Relaxed structures: KBr

In KBr, a fraction x of the K atoms was replaced by Cs. Every composition used one cell of 8 atoms with 4 of these sites, and the atoms and the lattice relaxed.

CsKBr2 (P4/mmm), relaxed in PBE (VASP):
{"group": "P4/mmm", "cell": {"a": 6.005, "c": 4.246}, "sites": [["Br", "2e", 0, 0.5, 0.5], ["Cs", "1a", 0, 0, 0], ["K", "1c", 0.5, 0.5, 0]]}

CsKBr2 (P4/mmm), relaxed in PBE+D3 (GPAW):
{"group": "P4/mmm", "cell": {"a": 5.986, "c": 4.23}, "sites": [["Br", "2e", 0, 0.5, 0.5], ["Cs", "1a", 0, 0, 0], ["K", "1c", 0.5, 0.5, 0]]}

CsBr (Pm-3m), relaxed in PBE (VASP):
{"group": "Pm-3m", "cell": {"a": 4.392}, "sites": [["Br", "1b", 0.5, 0.5, 0.5], ["Cs", "1a", 0, 0, 0]]}

CsBr (Pm-3m), relaxed in PBE+D3 (GPAW):
{"group": "Pm-3m", "cell": {"a": 4.391}, "sites": [["Br", "1b", 0.5, 0.5, 0.5], ["Cs", "1a", 0, 0, 0]]}
